Relaxed structures from a DFT study of interstitial W in GeAsSe (Pnna)

They can include metastable forms and reference structures, such as a clean host or a free molecule. Learned potentials proposed many of the starting structures, and made any amorphous part.

A periodic cell (As16Ge16Se16W, net moment 2 μB), relaxed in r2SCAN+rVV10:
49
Lattice="10.1717 0 0 0 10.1885 0 0 0 11.9088" pbc="T T T"
Se 2.247 1.761 0.898
As 9.926 4.192 1.222
Se 5.472 8.555 1.24
Se 7.3 1.565 1.435
W 9.939 1.594 1.437
As 3.083 5.847 1.375
As 8.072 5.845 1.419
Se 0.127 9.027 1.358
As 4.825 4.112 1.486
Ge 3.55 2.469 2.777
Ge 3.99 7.597 2.837
Ge 6.35 10.066 2.827
Ge 1.318 5.022 2.896
Ge 9.031 7.609 2.87
Ge 6.427 5.06 3.088
Ge 0.902 0.211 3.25
Ge 8.821 2.208 3.538
As 4.629 0.869 4.295
As 2.875 9.287 4.322
Se 0.445 6.662 4.381
Se 2.161 3.438 4.457
As 7.708 8.895 4.507
Se 5.328 6.585 4.562
Se 7.401 3.652 4.742
As 9.419 0.391 5.109
Se 4.697 3.522 7.208
Se 2.842 6.748 7.255
Se 8.105 6.692 7.259
Se 9.894 3.526 7.354
As 5.478 9.331 7.449
As 7.215 0.915 7.486
As 2.167 0.905 7.588
As 0.445 9.311 7.56
Ge 3.789 5.132 8.684
Ge 8.955 5.131 8.826
Ge 6.613 7.659 8.846
Ge 6.126 2.608 8.889
Ge 1.12 2.586 9.037
Ge 1.515 7.665 9.046
Ge 8.877 0.013 9.084
Ge 3.868 10.18 9.14
As 7.186 4.284 10.341
As 5.468 6.027 10.259
As 2.224 4.281 10.416
As 0.431 5.966 10.475
Se 4.78 1.633 10.576
Se 9.629 1.725 10.622
Se 7.979 8.614 10.561
Se 3.008 8.606 10.667

A periodic cell (As16Ge16Se16W, charge +5, net moment 1 μB), relaxed in HSE06:
49
Lattice="10.1717 0 0 0 10.1885 0 0 0 11.9088" pbc="T T T"
W 3.833 10.179 0.321
Se 7.211 1.569 1.341
Se 0.414 8.559 1.303
Se 2.226 1.495 1.367
Se 5.405 8.623 1.353
As 8.066 5.887 1.504
As 4.698 4.185 1.601
As 9.792 4.172 1.56
As 2.96 5.895 1.574
Ge 6.383 0.062 2.926
Ge 9.16 7.564 2.929
Ge 1.219 10.055 2.913
Ge 8.638 2.544 2.98
Ge 6.401 5.071 3.141
Ge 3.905 7.521 3.139
Ge 3.716 2.59 3.169
Ge 1.255 5.056 3.162
As 9.72 0.861 4.409
As 8.057 9.224 4.386
As 4.684 0.82 4.531
As 2.902 9.27 4.511
Se 2.06 3.374 4.614
Se 7.257 3.492 4.647
Se 0.381 6.671 4.623
Se 5.58 6.759 4.581
Se 4.585 3.419 7.3
Se 9.765 3.509 7.306
Se 8.06 6.685 7.252
Se 2.979 6.805 7.279
As 7.349 0.863 7.446
As 5.57 9.315 7.409
As 0.31 9.457 7.447
As 2.11 0.987 7.486
Ge 1.143 7.453 8.515
Ge 6.43 2.82 8.55
Ge 3.782 5.127 8.758
Ge 8.882 5.108 8.788
Ge 3.839 0.007 8.907
Ge 6.651 7.669 8.88
Ge 0.99 2.59 8.991
Ge 8.899 0.046 9.185
As 5.451 6.053 10.277
As 2.108 4.304 10.352
As 7.132 4.291 10.377
As 0.394 6.041 10.359
Se 7.999 8.595 10.589
Se 4.875 1.377 10.686
Se 9.773 1.648 10.658
Se 2.85 8.783 10.663

A periodic cell (As16Ge16Se16W, charge +4, net moment 2 μB), relaxed in HSE06:
49
Lattice="10.1717 0 0 0 10.1885 0 0 0 11.9088" pbc="T T T"
W 3.848 0.016 0.234
Se 7.144 1.54 1.322
Se 0.474 8.57 1.302
Se 2.274 1.495 1.403
Se 5.348 8.626 1.382
As 9.776 4.157 1.532
As 8.075 5.903 1.511
As 4.706 4.188 1.613
As 2.945 5.874 1.587
Ge 6.372 0.022 2.932
Ge 8.592 2.541 2.938
Ge 9.193 7.577 2.916
Ge 1.235 10.082 2.921
Ge 6.397 5.103 3.144
Ge 3.88 7.526 3.134
Ge 3.725 2.578 3.168
Ge 1.232 5.026 3.157
As 9.701 0.883 4.377
As 8.073 9.217 4.382
As 4.691 0.81 4.543
As 2.895 9.271 4.532
Se 2.063 3.369 4.618
Se 7.248 3.5 4.63
Se 0.38 6.653 4.622
Se 5.545 6.76 4.598
Se 4.633 3.451 7.328
Se 9.781 3.53 7.296
Se 8.035 6.699 7.272
Se 2.967 6.794 7.332
As 2.03 0.945 7.414
As 5.626 9.329 7.372
As 7.352 0.909 7.478
As 0.299 9.364 7.485
Ge 6.339 2.72 8.741
Ge 3.832 0.023 8.773
Ge 3.799 5.124 8.792
Ge 8.895 5.122 8.778
Ge 1.296 7.563 8.763
Ge 6.625 7.673 8.903
Ge 1.011 2.587 8.96
Ge 8.901 0.041 9.182
As 5.479 6.027 10.321
As 2.114 4.28 10.371
As 7.191 4.291 10.404
As 0.384 6.006 10.398
Se 4.537 1.612 10.468
Se 3.14 8.62 10.465
Se 9.813 1.632 10.64
Se 7.957 8.635 10.608

A periodic cell (As16Ge16Se16W, charge +3, net moment 1 μB), relaxed in HSE06:
49
Lattice="10.1717 0 0 0 10.1885 0 0 0 11.9088" pbc="T T T"
W 0.847 5.559 0.819
Se 7.235 1.575 1.244
As 8.372 5.918 1.216
Se 0.453 8.233 1.246
Se 5.387 8.72 1.178
As 0.222 3.294 1.25
Se 2.081 1.526 1.39
As 4.827 3.977 1.395
As 3.248 5.85 1.361
Ge 6.288 0.027 2.744
Ge 6.686 4.922 2.781
Ge 1.371 9.851 2.834
Ge 8.818 2.23 2.861
Ge 8.988 7.546 2.904
Ge 4.229 7.564 2.864
Ge 3.579 2.586 3.021
Ge 1.168 5.306 3.302
As 9.803 0.576 4.33
Se 5.771 6.505 4.312
As 7.899 9.201 4.321
As 4.662 0.866 4.409
Se 7.686 3.558 4.436
As 3.087 9.135 4.417
Se 2.261 3.735 4.631
Se 0.191 6.81 4.756
Se 2.781 6.683 7.313
Se 7.809 6.654 7.284
Se 4.587 3.572 7.437
Se 9.791 3.573 7.409
As 0.397 9.504 7.508
As 7.155 1.012 7.582
As 2.133 1.066 7.626
As 5.456 9.416 7.564
Ge 8.666 5.102 8.784
Ge 3.798 5.247 8.867
Ge 1.482 7.841 8.914
Ge 6.535 7.727 8.972
Ge 8.837 0.069 9.113
Ge 0.944 2.604 9.124
Ge 6.025 2.615 9.074
Ge 3.789 0.084 9.165
As 0.245 6.149 10.206
As 1.956 4.458 10.421
As 7.092 4.325 10.492
As 5.418 6.122 10.462
Se 2.91 8.629 10.604
Se 8.069 8.579 10.562
Se 4.622 1.642 10.709
Se 9.675 1.633 10.713

A periodic cell (As16Ge16Se16W, charge +2), relaxed in HSE06:
49
Lattice="10.1717 0 0 0 10.1885 0 0 0 11.9088" pbc="T T T"
W 0.789 5.582 0.878
Se 7.258 1.547 1.229
As 0.181 3.329 1.168
Se 5.384 8.733 1.218
As 8.366 5.973 1.272
Se 0.44 8.226 1.315
As 4.768 3.994 1.443
As 3.223 5.879 1.369
Se 2.109 1.485 1.456
Ge 6.288 0.054 2.767
Ge 8.848 2.261 2.816
Ge 6.662 4.926 2.783
Ge 4.218 7.563 2.892
Ge 1.393 9.85 2.88
Ge 8.955 7.581 2.98
Ge 3.549 2.581 3.061
Ge 1.119 5.319 3.33
As 9.817 0.636 4.335
Se 5.767 6.506 4.335
As 4.668 0.877 4.444
Se 7.666 3.533 4.415
As 7.904 9.274 4.364
As 3.103 9.137 4.469
Se 2.211 3.74 4.66
Se 0.182 6.83 4.807
Se 2.814 6.71 7.282
Se 7.824 6.662 7.289
Se 4.649 3.574 7.371
Se 9.752 3.565 7.365
As 0.399 9.47 7.481
As 2.129 1.032 7.571
As 7.159 0.983 7.561
As 5.458 9.388 7.565
Ge 8.691 5.103 8.783
Ge 3.794 5.217 8.811
Ge 1.486 7.814 8.899
Ge 0.96 2.611 9.046
Ge 6.042 2.608 9.041
Ge 6.54 7.714 8.984
Ge 8.848 0.05 9.089
Ge 3.779 0.084 9.137
As 0.304 6.091 10.206
As 2.023 4.391 10.391
As 5.404 6.093 10.432
As 7.1 4.316 10.473
Se 2.896 8.641 10.588
Se 8.086 8.573 10.558
Se 9.715 1.615 10.652
Se 4.612 1.657 10.666

A periodic cell (As16Ge16Se16W, charge +1, net moment 1 μB), relaxed in HSE06:
49
Lattice="10.1717 0 0 0 10.1885 0 0 0 11.9088" pbc="T T T"
W 0.782 5.584 0.831
As 0.138 3.309 1.084
Se 5.364 8.775 1.241
Se 7.297 1.575 1.292
As 3.251 5.92 1.337
As 8.352 5.995 1.257
Se 0.437 8.27 1.308
Se 2.134 1.504 1.471
As 4.764 4.026 1.472
Ge 6.309 0.069 2.791
Ge 6.674 4.939 2.796
Ge 8.891 2.349 2.873
Ge 4.197 7.574 2.899
Ge 1.387 9.884 2.883
Ge 8.977 7.582 2.967
Ge 3.575 2.58 3.074
Ge 1.151 5.304 3.279
Se 5.765 6.534 4.333
As 9.809 0.643 4.354
As 7.916 9.263 4.373
As 4.682 0.878 4.466
Se 7.585 3.532 4.47
As 3.096 9.156 4.469
Se 2.222 3.737 4.651
Se 0.196 6.803 4.785
Se 7.811 6.623 7.25
Se 2.827 6.694 7.302
Se 9.761 3.543 7.375
Se 4.615 3.562 7.407
As 0.431 9.463 7.441
As 7.14 0.969 7.529
As 5.441 9.37 7.55
As 2.142 1.042 7.586
Ge 8.697 5.099 8.775
Ge 3.778 5.209 8.857
Ge 6.537 7.686 8.946
Ge 1.472 7.805 8.901
Ge 8.855 0.035 9.025
Ge 6.045 2.588 9.044
Ge 3.781 0.062 9.145
Ge 0.95 2.594 9.079
As 0.274 6.099 10.215
As 1.986 4.402 10.422
As 5.42 6.092 10.441
As 7.106 4.304 10.466
Se 8.094 8.555 10.501
Se 9.689 1.556 10.641
Se 2.894 8.62 10.596
Se 4.637 1.619 10.679

A periodic cell (As16Ge16Se16W, net moment 2 μB), relaxed in HSE06:
49
Lattice="10.1717 0 0 0 10.1885 0 0 0 11.9088" pbc="T T T"
Se 7.331 1.78 0.893
As 4.838 4.201 1.21
Se 0.391 8.534 1.243
W 4.853 1.584 1.427
As 2.994 5.841 1.415
As 8.18 5.83 1.389
Se 5.19 9.042 1.371
Se 2.218 1.553 1.472
As 9.91 4.107 1.505
Ge 8.62 2.463 2.773
Ge 9.085 7.587 2.834
Ge 1.261 10.04 2.825
Ge 6.405 5.003 2.884
Ge 3.954 7.601 2.867
Ge 1.357 5.051 3.08
Ge 5.986 0.209 3.245
Ge 3.716 2.189 3.527
As 9.703 0.851 4.267
Se 5.561 6.664 4.345
As 7.961 9.28 4.298
Se 7.227 3.417 4.437
Se 0.271 6.588 4.532
As 2.633 8.886 4.493
Se 2.315 3.64 4.728
As 4.326 0.382 5.093
Se 9.77 3.518 7.226
Se 3.026 6.703 7.276
Se 7.945 6.759 7.274
Se 4.785 3.507 7.382
As 2.146 0.926 7.504
As 0.413 9.357 7.485
As 7.241 0.916 7.617
As 5.533 9.331 7.599
Ge 8.875 5.133 8.69
Ge 3.87 5.137 8.824
Ge 1.033 2.612 8.887
Ge 1.532 7.66 8.853
Ge 6.617 7.67 9.043
Ge 3.788 0.02 9.107
Ge 8.95 0.001 9.145
Ge 6.192 2.596 9.058
As 2.094 4.295 10.317
As 0.382 6.029 10.254
As 7.295 4.306 10.412
As 5.516 5.989 10.457
Se 9.85 1.65 10.561
Se 4.527 1.746 10.627
Se 2.895 8.607 10.558
Se 8.113 8.595 10.65

A periodic cell (As16Ge16Se16W, charge -1, net moment 1 μB), relaxed in HSE06:
49
Lattice="10.1717 0 0 0 10.1885 0 0 0 11.9088" pbc="T T T"
Se 1.735 1.48 0.377
As 9.962 4.487 1.287
Se 5.483 8.689 1.326
As 3.223 5.896 1.463
Se 7.464 1.527 1.611
As 8.04 5.953 1.591
Se 0.232 8.843 1.565
As 4.854 4.073 1.659
W 1.14 2.537 2.263
Ge 4.09 7.647 2.926
Ge 3.534 2.514 2.998
Ge 1.458 5.195 2.978
Ge 9.095 7.6 3.05
Ge 6.364 10.148 2.952
Ge 1.045 0.156 3.247
Ge 6.478 5.004 3.218
Ge 8.97 2.238 3.321
As 4.617 0.854 4.443
As 2.935 9.224 4.452
Se 0.437 6.614 4.583
Se 5.399 6.592 4.611
As 7.757 8.96 4.588
Se 2.134 3.583 4.67
Se 7.522 3.57 4.737
As 9.451 0.464 4.951
Se 9.905 3.683 7.21
Se 4.684 3.529 7.259
Se 2.916 6.746 7.306
Se 8.013 6.73 7.28
As 7.099 0.866 7.4
As 0.453 9.329 7.479
As 5.39 9.289 7.504
As 2.139 0.933 7.557
Ge 3.789 5.117 8.751
Ge 8.925 5.149 8.765
Ge 8.82 0.014 8.923
Ge 0.989 2.628 8.908
Ge 6.119 2.557 8.887
Ge 6.565 7.665 8.913
Ge 1.501 7.686 8.986
Ge 3.795 0.021 9.15
Se 9.476 1.759 10.35
As 7.211 4.245 10.298
As 5.48 5.987 10.319
As 2.126 4.255 10.368
As 0.408 5.998 10.394
Se 7.993 8.672 10.513
Se 4.737 1.639 10.581
Se 2.967 8.591 10.636

A periodic cell (As16Ge16Se16W, charge -2), relaxed in HSE06:
49
Lattice="10.1717 0 0 0 10.1885 0 0 0 11.9088" pbc="T T T"
Se 1.792 1.551 0.378
As 9.705 4.305 1.116
Se 5.452 8.709 1.341
As 3.222 5.905 1.408
As 8.035 6.006 1.54
Se 0.217 8.937 1.562
Se 7.435 1.528 1.669
As 4.843 4.072 1.661
W 1.09 2.578 2.263
Ge 1.472 5.006 2.826
Ge 4.032 7.651 2.91
Ge 3.484 2.567 3.041
Ge 9.136 7.601 3.014
Ge 6.356 10.124 2.997
Ge 6.48 5.055 3.168
Ge 1.033 0.218 3.276
Ge 8.951 2.291 3.355
As 4.587 0.856 4.442
Se 0.492 6.491 4.431
As 2.904 9.229 4.454
Se 5.373 6.616 4.579
As 7.792 8.918 4.599
Se 7.498 3.643 4.739
Se 2.175 3.574 4.784
As 9.437 0.475 4.983
Se 4.678 3.545 7.252
Se 9.949 3.74 7.258
Se 8.094 6.717 7.341
Se 2.899 6.758 7.339
As 7.097 0.866 7.374
As 0.467 9.332 7.444
As 2.156 0.936 7.531
As 5.407 9.27 7.495
Ge 3.793 5.128 8.763
Ge 8.836 0.023 8.887
Ge 1.024 2.615 8.917
Ge 6.128 2.566 8.86
Ge 8.968 5.142 8.876
Ge 6.594 7.661 8.919
Ge 1.453 7.678 9.033
Ge 3.798 0.009 9.13
Se 9.493 1.747 10.34
As 7.202 4.218 10.335
As 5.499 5.988 10.326
As 2.185 4.207 10.407
Se 4.755 1.635 10.549
As 0.462 5.941 10.542
Se 8.011 8.702 10.508
Se 2.974 8.609 10.643

A periodic cell (As16Ge16Se16W, charge -3, net moment 1 μB), relaxed in HSE06:
49
Lattice="10.1717 0 0 0 10.1885 0 0 0 11.9088" pbc="T T T"
Se 1.763 1.732 0.326
As 9.629 4.129 0.917
Se 5.431 8.784 1.335
As 3.196 5.965 1.467
As 8.126 6.021 1.454
Se 0.291 8.99 1.549
As 4.838 4.141 1.641
Se 7.444 1.569 1.669
W 1.087 2.692 2.315
Ge 4.054 7.714 2.925
Ge 3.514 2.588 3.011
Ge 1.512 5.041 2.952
Ge 9.175 7.636 2.955
Ge 6.376 10.159 2.999
Ge 6.545 5.11 3.088
Ge 1.081 0.297 3.267
Ge 8.951 2.357 3.357
As 4.628 0.898 4.457
Se 0.484 6.569 4.464
Se 5.462 6.661 4.528
As 2.937 9.283 4.476
As 7.841 8.945 4.569
Se 7.47 3.701 4.72
Se 2.257 3.62 4.807
As 9.462 0.522 4.963
Se 4.674 3.537 7.25
Se 9.926 3.726 7.321
Se 2.907 6.795 7.315
As 7.059 0.832 7.353
Se 8.118 6.641 7.425
As 0.466 9.297 7.409
As 2.139 0.905 7.5
As 5.392 9.211 7.495
Ge 3.748 5.133 8.739
Ge 8.83 10.178 8.838
Ge 6.096 2.526 8.853
Ge 1.028 2.551 8.928
Ge 6.583 7.623 8.943
Ge 8.949 5.066 9.009
Ge 1.334 7.569 9.032
Ge 3.751 10.139 9.105
Se 9.498 1.675 10.339
As 5.451 5.96 10.326
As 2.231 4.089 10.427
As 7.12 4.158 10.386
Se 4.741 1.556 10.53
Se 8.015 8.692 10.496
Se 2.87 8.602 10.617
As 0.433 5.727 10.756

A periodic cell (As16Ge16Se16W, charge -4), relaxed in HSE06:
49
Lattice="10.1717 0 0 0 10.1885 0 0 0 11.9088" pbc="T T T"
Se 2.308 1.464 1.115
Se 0.213 8.661 1.116
Se 5.224 8.875 1.077
Se 7.282 1.775 1.171
As 8.021 5.931 1.42
As 4.583 4.249 1.511
As 9.837 4.313 1.471
As 2.991 6.074 1.522
Ge 6.226 0.253 2.686
Ge 1.354 10.056 2.71
Ge 8.741 2.582 2.824
Ge 9.003 7.743 2.773
Ge 4.064 7.77 2.922
Ge 3.542 2.533 2.96
Ge 6.34 5.061 3.019
W 3.802 0.053 3.138
Ge 1.279 5.265 3.064
As 9.785 0.858 4.204
As 7.936 9.44 4.194
Se 7.354 3.535 4.509
Se 2.007 3.567 4.484
Se 5.59 6.741 4.46
Se 0.251 6.853 4.474
As 4.669 0.755 5.37
As 3.023 9.18 5.364
As 2.073 0.611 6.92
As 5.694 9.285 7.235
Se 4.712 3.573 7.348
Se 2.983 6.545 7.343
Se 7.879 6.545 7.397
Se 9.954 3.437 7.456
As 0.241 9.221 7.521
As 7.396 0.852 7.551
Ge 3.795 10.144 8.668
Ge 8.919 5.015 8.831
Ge 1.475 7.6 8.844
Ge 6.165 2.5 8.883
Ge 3.805 5.038 8.983
Ge 1.275 2.371 9.1
Ge 6.5 7.638 9.064
Ge 8.945 10.166 9.258
Se 4.647 1.45 10.345
As 7.248 4.095 10.406
As 0.367 6.043 10.366
Se 2.943 8.673 10.352
As 2.043 4.297 10.523
As 5.553 5.847 10.52
Se 9.759 1.616 10.723
Se 8.076 8.499 10.687

A periodic cell (As16Ge16Se16W, charge +6), relaxed in HSE06:
49
Lattice="10.1717 0 0 0 10.1885 0 0 0 11.9088" pbc="T T T"
W 2.281 4.009 0.821
Se 7.148 1.624 1.169
Se 5.502 8.509 1.19
As 8.226 5.841 1.348
Se 2.295 1.525 1.35
Se 0.716 8.194 1.437
As 4.629 4.092 1.459
As 9.968 4.121 1.782
As 2.432 6.316 1.845
Ge 6.356 10.155 2.658
Ge 8.636 2.346 2.868
Ge 4.161 7.727 2.948
Ge 1.302 10.059 2.923
Ge 6.512 5.038 2.976
Ge 9.1 7.464 3.017
Ge 3.655 2.545 3.143
Ge 1.139 5.061 3.626
As 7.944 9.203 4.282
As 9.699 0.745 4.378
As 4.804 0.813 4.427
Se 7.271 3.432 4.488
Se 5.354 6.419 4.491
As 3.04 9.266 4.462
Se 2.319 3.473 4.856
Se 0.044 6.626 4.925
Se 7.716 6.505 7.101
Se 2.619 6.489 7.235
Se 4.659 3.438 7.399
As 0.54 9.557 7.404
Se 9.994 3.676 7.485
As 5.545 9.445 7.475
As 7.286 1.028 7.552
As 2.289 1.087 7.601
Ge 3.95 5.239 8.673
Ge 8.728 5.199 8.757
Ge 6.535 7.631 8.756
Ge 1.445 7.814 8.836
Ge 9.019 0.109 9.021
Ge 3.885 0.01 9.138
Ge 1.033 2.511 9.138
Ge 6.121 2.57 9.077
As 9.994 6.666 10.299
As 2.277 4.29 10.425
As 7.145 4.335 10.426
As 5.454 6.119 10.366
Se 8.266 8.406 10.377
Se 2.983 8.495 10.485
Se 4.809 1.477 10.711
Se 9.762 1.565 10.738

A periodic cell (As16Ge16Se16W, charge +4), relaxed in HSE06:
49
Lattice="10.1717 0 0 0 10.1885 0 0 0 11.9088" pbc="T T T"
W 1.344 4.388 0.23
Se 0.271 8.842 1.145
Se 2.17 1.999 1.217
Se 5.622 8.447 1.206
Se 7.156 1.593 1.378
As 3.094 5.608 1.397
As 4.987 4.071 1.573
As 7.99 6.106 1.585
As 9.547 4.228 1.787
Ge 1.106 0.277 2.619
Ge 3.912 7.686 2.671
Ge 6.363 10.06 2.787
Ge 9.232 7.779 2.881
Ge 3.72 2.576 3.007
Ge 8.451 2.49 3.124
Ge 1.253 4.992 3.18
Ge 6.356 5.236 3.223
As 2.763 9.355 4.078
As 4.629 0.743 4.317
As 9.723 0.914 4.439
As 8.052 9.278 4.413
Se 5.063 6.707 4.518
Se 0.555 6.803 4.455
Se 2.31 3.53 4.658
Se 7.293 3.713 4.75
Se 4.891 3.63 7.14
As 2.054 0.696 7.372
Se 9.913 3.658 7.39
Se 2.601 6.524 7.408
Se 8.099 6.691 7.421
As 5.548 9.357 7.545
As 7.263 0.943 7.621
As 0.299 9.173 7.63
Ge 4.015 5.165 8.646
Ge 1.054 2.349 8.825
Ge 6.138 2.686 8.902
Ge 8.862 5.089 8.954
Ge 6.647 7.71 8.998
Ge 3.736 10.164 9.005
Ge 8.883 0.025 9.226
Ge 1.482 7.671 9.171
As 2.683 3.635 10.133
As 5.456 6.069 10.374
Se 4.402 1.836 10.458
As 7.129 4.269 10.496
Se 9.929 1.618 10.65
As 0.405 5.93 10.569
Se 3.025 8.649 10.657
Se 8.029 8.608 10.7

A periodic cell (As16Ge16Se16W), relaxed in HSE06:
49
Lattice="10.1717 0 0 0 10.1885 0 0 0 11.9088" pbc="T T T"
Se 6.237 8.295 0.54
W 4.45 9.615 0.672
Se 2.544 1.278 1.442
Se 7.108 1.998 1.442
Se 0.419 8.625 1.374
As 8.131 5.868 1.469
As 4.554 4.282 1.637
As 2.816 6.001 1.617
As 9.839 4.185 1.726
Ge 5.935 0.283 2.58
Ge 3.796 8.054 2.583
Ge 9.011 7.69 2.884
Ge 1.188 0.002 2.983
Ge 6.315 5.249 3.049
Ge 8.56 2.709 3.137
Ge 3.618 2.62 3.198
Ge 1.216 5.223 3.272
As 7.677 9.375 4.1
Se 5.438 7.125 4.17
As 9.515 0.86 4.389
As 2.854 9.292 4.535
As 4.623 0.921 4.615
Se 2.028 3.512 4.684
Se 7.171 3.811 4.721
Se 0.191 6.822 4.661
Se 7.834 6.472 7.181
Se 9.771 3.415 7.305
As 2.165 0.937 7.415
Se 2.993 6.652 7.372
As 0.496 9.303 7.437
As 7.26 0.887 7.55
Se 4.675 3.302 7.511
As 5.573 9.278 7.462
Ge 8.861 5.038 8.735
Ge 3.794 5.012 8.874
Ge 6.603 7.55 8.876
Ge 1.491 7.619 8.936
Ge 1.051 2.518 8.964
Ge 3.825 10.164 8.965
Ge 9.008 10.165 9.007
Ge 6.201 2.449 9.129
As 0.351 5.963 10.337
Se 8.333 8.346 10.334
As 2.067 4.207 10.429
As 5.49 5.938 10.384
As 7.24 4.233 10.455
Se 9.82 1.507 10.595
Se 3.081 8.594 10.596
Se 4.627 1.395 10.715

A periodic cell (As16Ge16Se16W, charge +6), relaxed in HSE06:
49
Lattice="10.1717 0 0 0 10.1885 0 0 0 11.9088" pbc="T T T"
W 0.859 5.753 0.351
Se 5.542 8.593 1.069
Se 7.168 1.674 1.226
Se 0.466 8.27 1.169
Se 2.081 1.475 1.306
As 8.297 5.782 1.268
As 4.731 3.984 1.367
As 3.084 5.846 1.619
As 9.976 4.011 1.672
Ge 6.37 10.136 2.645
Ge 1.457 9.911 2.741
Ge 4.263 7.656 2.796
Ge 3.6 2.383 2.899
Ge 6.457 4.825 2.931
Ge 9.102 7.45 2.88
Ge 8.672 2.172 2.975
Ge 1.428 5.065 3.339
As 7.994 9.148 4.243
As 9.884 0.543 4.315
As 4.767 0.784 4.33
Se 5.687 6.535 4.326
As 3.121 9.136 4.361
Se 7.551 3.509 4.539
Se 0.287 6.607 4.639
Se 2.397 3.433 4.66
Se 7.761 6.631 7.171
Se 2.618 6.519 7.343
As 0.476 9.625 7.436
Se 4.566 3.556 7.47
Se 10.088 3.788 7.506
As 7.179 1.019 7.626
As 5.467 9.432 7.629
As 2.237 1.143 7.706
Ge 8.595 5.11 8.709
Ge 1.487 7.931 8.839
Ge 3.817 5.239 8.89
Ge 6.526 7.647 8.892
Ge 8.94 0.126 9.079
Ge 6.006 2.594 9.105
Ge 0.966 2.56 9.242
Ge 3.822 0.077 9.268
As 9.97 6.669 10.154
As 7.108 4.309 10.463
As 5.445 6.122 10.485
Se 8.252 8.447 10.517
As 1.995 4.455 10.575
Se 2.9 8.562 10.605
Se 9.613 1.641 10.761
Se 4.604 1.685 10.79

A periodic cell (As16Ge16Se16W, charge +4), relaxed in HSE06:
49
Lattice="10.1717 0 0 0 10.1885 0 0 0 11.9088" pbc="T T T"
W 4.618 1.738 1.162
As 4.759 4.153 1.329
As 2.899 5.786 1.285
Se 4.768 9.3 1.339
As 8.387 5.904 1.423
Se 0.669 8.611 1.364
Se 7.061 1.242 1.585
Se 2.237 1.923 1.611
As 9.788 3.924 1.664
Ge 6.449 5.256 2.772
Ge 3.59 7.666 2.785
Ge 1.318 0.117 2.885
Ge 9.519 7.467 2.977
Ge 8.439 2.467 3.104
Ge 1.508 4.731 3.087
Ge 6.371 9.563 3.164
Ge 4.54 2.43 3.685
Se 5.514 6.985 4.106
As 9.737 0.873 4.461
Se 6.759 3.573 4.501
As 8.358 9.023 4.512
Se 0.681 6.393 4.594
As 2.673 9.088 4.593
Se 2.792 3.624 4.773
As 4.762 0.215 4.97
Se 7.967 6.702 7.105
Se 2.852 6.638 7.171
Se 9.618 3.509 7.304
Se 4.647 3.444 7.386
As 5.527 9.692 7.416
As 1.987 0.999 7.451
As 7.359 1.188 7.454
As 0.336 9.346 7.465
Ge 6.471 7.659 8.644
Ge 3.69 5.119 8.739
Ge 8.826 5.217 8.722
Ge 1.496 7.668 8.816
Ge 3.658 0.099 8.976
Ge 0.883 2.6 8.971
Ge 6.233 2.752 8.969
Ge 8.868 0.053 9.065
As 5.353 6.138 10.221
As 1.986 4.32 10.338
As 0.324 6.111 10.286
As 7.14 4.487 10.404
Se 3.037 8.568 10.41
Se 7.588 8.787 10.394
Se 4.59 1.726 10.537
Se 9.733 1.562 10.638

A periodic cell (As16Ge16Se16W, charge +3, net moment 3 μB), relaxed in HSE06:
49
Lattice="10.1717 0 0 0 10.1885 0 0 0 11.9088" pbc="T T T"
W 5.056 10.187 0.004
Se 2.85 1.118 1.138
Se 0.523 8.403 1.202
As 9.721 4.177 1.364
Se 6.71 1.484 1.453
As 8.008 5.913 1.488
As 4.731 4.156 1.617
As 2.994 5.861 1.601
Se 5.595 8.321 1.674
Ge 1.489 9.97 2.644
Ge 8.702 2.472 2.789
Ge 9.23 7.538 2.873
Ge 3.758 2.398 3.013
Ge 1.222 4.926 3.04
Ge 6.416 5.036 3.172
Ge 3.947 7.408 3.241
Ge 6.372 10.045 3.163
As 9.957 0.861 4.12
Se 2.029 3.197 4.415
As 8.311 9.233 4.404
Se 7.358 3.336 4.514
As 2.852 9.176 4.521
As 4.614 0.738 4.626
Se 0.353 6.492 4.562
Se 5.531 6.548 4.758
Se 4.584 3.641 7.158
As 5.503 9.447 7.287
As 7.264 1.011 7.397
Se 9.767 3.693 7.359
Se 2.753 6.851 7.407
As 1.804 0.95 7.513
Se 8.09 6.987 7.505
As 0.159 9.322 7.802
Ge 6.167 2.779 8.675
Ge 3.699 5.151 8.746
Ge 3.745 0.139 8.75
Ge 8.895 5.258 8.881
Ge 6.36 7.79 8.903
Ge 0.889 2.646 9.047
Ge 1.413 7.714 9.137
Ge 8.627 0.218 9.274
Se 4.519 1.863 10.241
As 7.121 4.324 10.317
As 5.386 6.031 10.299
As 2.109 4.272 10.431
Se 3.412 8.699 10.461
As 0.393 6.006 10.56
Se 9.594 1.783 10.718
Se 7.266 9.07 10.779

A periodic cell (As16Ge16Se16W, charge -4), relaxed in HSE06:
49
Lattice="10.1717 0 0 0 10.1885 0 0 0 11.9088" pbc="T T T"
W 1.693 4.333 0.956
As 3.019 6.459 0.958
As 4.47 4.499 1.068
Se 2.205 1.876 1.322
As 9.41 4.021 1.351
Se 0.358 8.744 1.449
Se 5.381 8.721 1.399
Se 7.26 1.431 1.51
As 8.018 6.034 1.471
Ge 6.111 5.211 2.832
Ge 1.165 0.265 2.939
Ge 3.837 7.699 2.912
Ge 3.962 2.577 3.036
Ge 9.189 7.566 3.003
Ge 6.311 10.098 3.044
Ge 8.564 2.555 3.158
Ge 1.395 4.796 3.312
As 2.806 9.322 4.42
Se 6.841 3.598 4.45
Se 5.301 6.693 4.511
As 8.019 9.121 4.517
As 9.602 0.813 4.648
Se 0.352 6.426 4.637
As 4.637 0.715 4.678
Se 2.415 3.367 4.844
Se 7.58 6.401 6.966
Se 9.706 3.454 7.268
Se 4.753 3.463 7.409
As 0.619 9.296 7.395
As 5.529 9.373 7.429
As 2.244 0.929 7.464
As 7.277 0.931 7.462
Se 2.965 6.673 7.459
Ge 9.12 5.451 8.636
Ge 0.998 2.495 8.836
Ge 6.534 7.554 8.751
Ge 3.927 5.093 8.895
Ge 9.018 10.105 8.888
Ge 6.298 2.598 9.002
Ge 3.889 0.048 9.074
Ge 1.367 7.531 9.149
As 2.22 4.026 10.283
As 7.438 4.351 10.279
Se 8.24 8.366 10.274
Se 9.835 1.457 10.504
As 5.606 5.965 10.451
Se 4.887 1.563 10.612
Se 3.002 8.684 10.589
As 0.574 5.614 11.012
